Relaxed structures: Sc2SnSb

In Sc2SnSb, every Sn atom was replaced by Al, Ga or Pb. Each began in the structure of Sc2SnSb, and the atoms and the lattice relaxed within its symmetry.

Sc2SnSb (Cmcm), relaxed in PBEsol (our DFT code):
{"group": "Cmcm", "cell": {"a": 4.206, "b": 22.275, "c": 4.062}, "sites": [["Sb", "4c", 0, 0.1874, 0.75], ["Sc", "4c", 0, 0.0609, 0.75], ["Sc", "4c", 0, 0.3161, 0.75], ["Sn", "4c", 0, 0.4511, 0.75]]}

Sc2SnSb (Cmcm), relaxed in r2SCAN-L (VASP):
{"group": "Cmcm", "cell": {"a": 4.233, "b": 22.533, "c": 4.126}, "sites": [["Sb", "4c", 0, 0.1866, 0.75], ["Sc", "4c", 0, 0.0602, 0.75], ["Sc", "4c", 0, 0.3155, 0.75], ["Sn", "4c", 0, 0.4507, 0.75]]}

Sc2SnSb (Cmcm), relaxed in OFR2 (VASP):
{"group": "Cmcm", "cell": {"a": 4.208, "b": 22.385, "c": 4.093}, "sites": [["Sb", "4c", 0, 0.1871, 0.75], ["Sc", "4c", 0, 0.0607, 0.75], ["Sc", "4c", 0, 0.3159, 0.75], ["Sn", "4c", 0, 0.4509, 0.75]]}

Sc2SnSb (Cmcm), relaxed in r2SCAN+SOC (our DFT code):
{"group": "Cmcm", "cell": {"a": 4.236, "b": 22.559, "c": 4.127}, "sites": [["Sb", "4c", 0, 0.1868, 0.75], ["Sc", "4c", 0, 0.0606, 0.75], ["Sc", "4c", 0, 0.3156, 0.75], ["Sn", "4c", 0, 0.451, 0.75]]}

Sc2SnSb (Cmcm), relaxed in HSE06 (our DFT code):
{"group": "Cmcm", "cell": {"a": 4.227, "b": 22.512, "c": 4.118}, "sites": [["Sb", "4c", 0, 0.1871, 0.75], ["Sc", "4c", 0, 0.061, 0.75], ["Sc", "4c", 0, 0.3157, 0.75], ["Sn", "4c", 0, 0.4511, 0.75]]}

Sc2SnSb (Cmcm), relaxed in LDA (CP2K):
{"group": "Cmcm", "cell": {"a": 4.16, "b": 22.037, "c": 4.019}, "sites": [["Sb", "4c", 0, 0.1874, 0.25], ["Sc", "4c", 0, 0.0609, 0.25], ["Sc", "4c", 0, 0.3165, 0.25], ["Sn", "4c", 0, 0.4513, 0.25]]}

Sc2AlSb (Cmcm), relaxed in PBEsol (our DFT code):
{"group": "Cmcm", "cell": {"a": 4.134, "b": 21.881, "c": 4.026}, "sites": [["Al", "4c", 0, 0.4614, 0.75], ["Sb", "4c", 0, 0.1895, 0.75], ["Sc", "4c", 0, 0.0602, 0.75], ["Sc", "4c", 0, 0.3224, 0.75]]}

Sc2AlSb (Cmcm), relaxed in r2SCAN+SOC (our DFT code):
{"group": "Cmcm", "cell": {"a": 4.192, "b": 22.111, "c": 4.079}, "sites": [["Al", "4c", 0, 0.4622, 0.75], ["Sb", "4c", 0, 0.1879, 0.75], ["Sc", "4c", 0, 0.0591, 0.75], ["Sc", "4c", 0, 0.321, 0.75]]}

Sc2GaSb (Cmcm), relaxed in PBEsol (our DFT code):
{"group": "Cmcm", "cell": {"a": 4.1, "b": 21.618, "c": 3.967}, "sites": [["Ga", "4c", 0, 0.4618, 0.75], ["Sb", "4c", 0, 0.1905, 0.75], ["Sc", "4c", 0, 0.0596, 0.75], ["Sc", "4c", 0, 0.3259, 0.75]]}

Sc2GaSb (Cmcm), relaxed in r2SCAN+SOC (our DFT code):
{"group": "Cmcm", "cell": {"a": 4.153, "b": 21.853, "c": 4.024}, "sites": [["Ga", "4c", 0, 0.4621, 0.75], ["Sb", "4c", 0, 0.1883, 0.75], ["Sc", "4c", 0, 0.0583, 0.75], ["Sc", "4c", 0, 0.324, 0.75]]}

Sc2PbSb (Cmcm), relaxed in PBEsol (our DFT code):
{"group": "Cmcm", "cell": {"a": 4.208, "b": 22.582, "c": 4.129}, "sites": [["Pb", "4c", 0, 0.4474, 0.75], ["Sb", "4c", 0, 0.1862, 0.75], ["Sc", "4c", 0, 0.0609, 0.75], ["Sc", "4c", 0, 0.3127, 0.75]]}

Sc2PbSb (Cmcm), relaxed in OFR2 (VASP):
{"group": "Cmcm", "cell": {"a": 4.21, "b": 22.691, "c": 4.148}, "sites": [["Pb", "4c", 0, 0.4471, 0.75], ["Sb", "4c", 0, 0.1861, 0.75], ["Sc", "4c", 0, 0.0607, 0.75], ["Sc", "4c", 0, 0.3126, 0.75]]}

Sc2PbSb (Cmcm), relaxed in r2SCAN+SOC (our DFT code):
{"group": "Cmcm", "cell": {"a": 4.212, "b": 22.897, "c": 4.193}, "sites": [["Pb", "4c", 0, 0.4466, 0.25], ["Sb", "4c", 0, 0.186, 0.25], ["Sc", "4c", 0, 0.0607, 0.25], ["Sc", "4c", 0, 0.3124, 0.25]]}

Sc2PbSb (Cmcm), relaxed in HSE06 (our DFT code):
{"group": "Cmcm", "cell": {"a": 4.234, "b": 22.826, "c": 4.173}, "sites": [["Pb", "4c", 0, 0.4473, 0.25], ["Sb", "4c", 0, 0.1861, 0.25], ["Sc", "4c", 0, 0.0608, 0.25], ["Sc", "4c", 0, 0.3123, 0.25]]}

Sc2PbSb (Cmcm), relaxed in LDA (CP2K):
{"group": "Cmcm", "cell": {"a": 4.161, "b": 22.261, "c": 4.065}, "sites": [["Pb", "4c", 0, 0.4483, 0.25], ["Sb", "4c", 0, 0.1865, 0.25], ["Sc", "4c", 0, 0.0609, 0.25], ["Sc", "4c", 0, 0.3138, 0.25]]}

Sc2AlSb (Cmcm), held on the lattice of Sc2SnSb, relaxed in r2SCAN (our DFT code):
{"group": "Cmcm", "cell": {"a": 4.239, "b": 22.561, "c": 4.127}, "sites": [["Al", "4c", 0, 0.4628, 0.25], ["Sb", "4c", 0, 0.1869, 0.25], ["Sc", "4c", 0, 0.0586, 0.25], ["Sc", "4c", 0, 0.3197, 0.25]]}

Sc2AlSb (Cmcm), held on the lattice of Sc2SnSb, relaxed in PBEsol (our DFT code):
{"group": "Cmcm", "cell": {"a": 4.206, "b": 22.275, "c": 4.063}, "sites": [["Al", "4c", 0, 0.4618, 0.75], ["Sb", "4c", 0, 0.1884, 0.75], ["Sc", "4c", 0, 0.0596, 0.75], ["Sc", "4c", 0, 0.321, 0.75]]}

Sc2AlSb (Cmcm), held on the lattice of Sc2SnSb, relaxed in r2SCAN+SOC (our DFT code):
{"group": "Cmcm", "cell": {"a": 4.236, "b": 22.559, "c": 4.127}, "sites": [["Al", "4c", 0, 0.4628, 0.25], ["Sb", "4c", 0, 0.187, 0.25], ["Sc", "4c", 0, 0.0587, 0.25], ["Sc", "4c", 0, 0.3198, 0.25]]}
